Sc6IrCo5 (Cmmm)

The starting structure is a calculated one from the Alexandria database (agm006108772).

Our DFT code relaxed the cell in PBEsol, with our DFT code's soft PAW datasets, plane waves to 420 eV, Gaussian smearing of 0.1 eV. That geometry also served for the hybrid HSE06 (our DFT code). A copy was also relaxed with the machine-learned potential SevenNet-0 and r2SCAN (our DFT code).

Computing times, on virtual CPUs of a shared AMD EPYC server
Method | k-points | One run
PBEsol (our DFT code) | 7×7×5 | 2.5 min on 1 CPU
r2SCAN (our DFT code) | 7×7×5 | 70 s on 2 CPUs
MS-PBEl (VASP) | 7×7×5 | not given
HSE06 (our DFT code) | 7×7×5 | 1.7 min on 16 CPUs
HSE12s (our DFT code) | 7×7×5 | 1.8 min on 16 CPUs
SevenNet-0 | n/a | under 1 s on 1 CPU
PBEsol+DMFT (w2dynamics) | 8×6×8 | not given
One run is the wall time to compute the 12-atom cell from scratch, at fixed geometry with those k-points, plus any analysis of its bands, orbitals and charges, which differs between methods. DMFT's k-points and times are for primitive cells, which can have fewer atoms, and one run covers its bands and all the iterations of its loop.

HSE06 tends to make a metal's bands too wide and its moments too large, so a GGA is often nearer to measurement. The density of states is a broadened average over interpolated bands, and can be 20% or more from the value at the Fermi level itself. The spins were started parallel, and another order may lie lower.

data_Sc6IrCo5
_symmetry_space_group_name_H-M 'Cmmm'
_symmetry_Int_Tables_number 65
_cell_length_a 4.382
_cell_length_b 13.138
_cell_length_c 6.186
_cell_angle_alpha 90
_cell_angle_beta 90
_cell_angle_gamma 90
loop_
_atom_site_label
_atom_site_fract_x
_atom_site_fract_y
_atom_site_fract_z
Sc1 0 0 0.245
Sc2 0 0.3311 0.2478
Co1 0 0.5 0
Co2 0 0.1662 0
Co3 0 0.1666 0.5
Ir1 0 0.5 0.5

Formation energy (eV/atom): PBEsol gives −0.472, SevenNet-0 gives −0.519
Spin moment per atom (μB): PBEsol gives 0.03, HSE06 gives 0.09, r2SCAN gives 0.11
Volume per atom (Å³): PBEsol gives 14.84, SevenNet-0 gives 15.58
Bulk modulus (GPa): PBEsol gives 136, SevenNet-0 gives 149
Density of states within 0.4 eV of E_F (states/eV per atom): PBEsol gives 0.51, HSE06 gives 0.31, r2SCAN gives 0.48
Shear modulus (GPa): PBEsol gives 61, SevenNet-0 gives 39
Debye temperature from elasticity (K): PBEsol gives 397, SevenNet-0 gives 325
Highest phonon at Γ (cm⁻¹): PBEsol gives 330, SevenNet-0 gives 261

It has no band gap in PBEsol. It has none in HSE06 or HSE12s either. Dynamical mean-field theory (PBEsol+DMFT in w2dynamics; U = 7.3 eV and J = 0.88 eV on Co d) describes the paramagnet at 600 K. Such results depend on U and J. The paramagnet is a Fermi liquid. It has a mass enhancement of 1.4 and no large unscreened d moment.

At 0 K, PBEsol finds no imaginary vibration at the zone centre.